Relaxed structures: Si2GeSn

In Si2GeSn, every Si atom was replaced by Ta or Pb. Each began in the structure of Si2GeSn, and the atoms and the lattice relaxed within its symmetry.

Si2GeSn (P3m1), relaxed in r2SCAN (our DFT code):
{"group": "P3m1", "cell": {"a": 4.078, "c": 13.443}, "sites": [["Ge", "1a", 0, 0, 0.9099], ["Ge", "1b", "1/3", "2/3", 0.1448], ["Si", "1a", 0, 0, 0.0886], ["Si", "1b", "1/3", "2/3", 0.325], ["Si", "1c", "2/3", "1/3", 0.6771], ["Si", "1c", "2/3", "1/3", 0.8531], ["Sn", "1a", 0, 0, 0.3961], ["Sn", "1a", 0, 0, 0.6055]]}

Si2GeSn (P3m1), relaxed in PBEsol (our DFT code):
{"group": "P3m1", "cell": {"a": 4.07, "c": 13.397}, "sites": [["Ge", "1a", 0, 0, 0.9097], ["Ge", "1b", "1/3", "2/3", 0.1443], ["Si", "1a", 0, 0, 0.0888], ["Si", "1b", "1/3", "2/3", 0.3249], ["Si", "1c", "2/3", "1/3", 0.6772], ["Si", "1c", "2/3", "1/3", 0.8535], ["Sn", "1a", 0, 0, 0.3963], ["Sn", "1a", 0, 0, 0.6054]]}

Si2GeSn (P3m1), relaxed in vdW-DF3-opt1 (Quantum ESPRESSO):
{"group": "P3m1", "cell": {"a": 4.08, "c": 13.433}, "sites": [["Ge", "1a", 0, 0, 0.9098], ["Ge", "1b", "1/3", "2/3", 0.1443], ["Si", "1a", 0, 0, 0.0887], ["Si", "1b", "1/3", "2/3", 0.3248], ["Si", "1c", "2/3", "1/3", 0.6772], ["Si", "1c", "2/3", "1/3", 0.8536], ["Sn", "1a", 0, 0, 0.3964], ["Sn", "1a", 0, 0, 0.6052]]}

Si2GeSn (P3m1), relaxed in r2SCAN+SOC (our DFT code):
{"group": "P3m1", "cell": {"a": 4.077, "c": 13.44}, "sites": [["Ge", "1a", 0, 0, 0.9099], ["Ge", "1b", "1/3", "2/3", 0.1448], ["Si", "1a", 0, 0, 0.0886], ["Si", "1b", "1/3", "2/3", 0.3251], ["Si", "1c", "2/3", "1/3", 0.677], ["Si", "1c", "2/3", "1/3", 0.8531], ["Sn", "1a", 0, 0, 0.3962], ["Sn", "1a", 0, 0, 0.6054]]}

Si2GeSn (P3m1), relaxed in HSE06 (our DFT code):
{"group": "P3m1", "cell": {"a": 4.077, "c": 13.43}, "sites": [["Ge", "1a", 0, 0, 0.9096], ["Ge", "1b", "1/3", "2/3", 0.145], ["Si", "1a", 0, 0, 0.0887], ["Si", "1b", "1/3", "2/3", 0.3255], ["Si", "1c", "2/3", "1/3", 0.6766], ["Si", "1c", "2/3", "1/3", 0.8528], ["Sn", "1a", 0, 0, 0.3963], ["Sn", "1a", 0, 0, 0.6055]]}

Si2GeSn (P3m1), relaxed in LDA (CP2K):
{"group": "P3m1", "cell": {"a": 4.021, "c": 13.235}, "sites": [["Ge", "1a", 0, 0, 0.9097], ["Ge", "1b", "1/3", "2/3", 0.1452], ["Si", "1a", 0, 0, 0.089], ["Si", "1b", "1/3", "2/3", 0.3262], ["Si", "1c", "2/3", "1/3", 0.6757], ["Si", "1c", "2/3", "1/3", 0.8528], ["Sn", "1a", 0, 0, 0.3967], ["Sn", "1a", 0, 0, 0.6048]]}

Pb2GeSn (P3m1), relaxed in r2SCAN (our DFT code):
{"group": "P3m1", "cell": {"a": 4.614, "c": 15.29}, "sites": [["Ge", "1a", 0, 0, 0.9142], ["Ge", "1b", "1/3", "2/3", 0.1505], ["Pb", "1a", 0, 0, 0.0939], ["Pb", "1b", "1/3", "2/3", 0.3312], ["Pb", "1c", "2/3", "1/3", 0.6601], ["Pb", "1c", "2/3", "1/3", 0.8584], ["Sn", "1a", 0, 0, 0.404], ["Sn", "1a", 0, 0, 0.5877]]}

Pb2GeSn (P3m1), relaxed in PBEsol (our DFT code):
{"group": "P3m1", "cell": {"a": 4.59, "c": 15.236}, "sites": [["Ge", "1a", 0, 0, 0.9142], ["Ge", "1b", "1/3", "2/3", 0.1501], ["Pb", "1a", 0, 0, 0.0939], ["Pb", "1b", "1/3", "2/3", 0.3309], ["Pb", "1c", "2/3", "1/3", 0.6605], ["Pb", "1c", "2/3", "1/3", 0.8585], ["Sn", "1a", 0, 0, 0.4042], ["Sn", "1a", 0, 0, 0.5877]]}

Pb2GeSn (P3m1), relaxed in vdW-DF3-opt1 (Quantum ESPRESSO):
{"group": "P3m1", "cell": {"a": 4.6, "c": 15.289}, "sites": [["Ge", "1a", 0, 0, 0.9143], ["Ge", "1b", "1/3", "2/3", 0.15], ["Pb", "1a", 0, 0, 0.0937], ["Pb", "1b", "1/3", "2/3", 0.3308], ["Pb", "1c", "2/3", "1/3", 0.6606], ["Pb", "1c", "2/3", "1/3", 0.8587], ["Sn", "1a", 0, 0, 0.4042], ["Sn", "1a", 0, 0, 0.5876]]}

Pb2GeSn (P3m1), relaxed in r2SCAN+SOC (our DFT code):
{"group": "P3m1", "cell": {"a": 4.616, "c": 15.211}, "sites": [["Ge", "1a", 0, 0, 0.9139], ["Ge", "1b", "1/3", "2/3", 0.1498], ["Pb", "1a", 0, 0, 0.0943], ["Pb", "1b", "1/3", "2/3", 0.3314], ["Pb", "1c", "2/3", "1/3", 0.6601], ["Pb", "1c", "2/3", "1/3", 0.8588], ["Sn", "1a", 0, 0, 0.4032], ["Sn", "1a", 0, 0, 0.5886]]}

Pb2GeSn (P3m1), relaxed in HSE06 (our DFT code):
{"group": "P3m1", "cell": {"a": 4.615, "c": 15.191}, "sites": [["Ge", "1a", 0, 0, 0.9135], ["Ge", "1b", "1/3", "2/3", 0.1502], ["Pb", "1a", 0, 0, 0.0943], ["Pb", "1b", "1/3", "2/3", 0.3318], ["Pb", "1c", "2/3", "1/3", 0.6598], ["Pb", "1c", "2/3", "1/3", 0.8583], ["Sn", "1a", 0, 0, 0.4035], ["Sn", "1a", 0, 0, 0.5886]]}

Pb2GeSn (P3m1), relaxed in LDA (CP2K):
{"group": "P3m1", "cell": {"a": 4.479, "c": 14.78}, "sites": [["Ge", "1a", 0, 0, 0.9132], ["Ge", "1b", "1/3", "2/3", 0.1506], ["Pb", "1a", 0, 0, 0.0936], ["Pb", "1b", "1/3", "2/3", 0.3323], ["Pb", "1c", "2/3", "1/3", 0.6603], ["Pb", "1c", "2/3", "1/3", 0.8568], ["Sn", "1a", 0, 0, 0.4036], ["Sn", "1a", 0, 0, 0.5896]]}
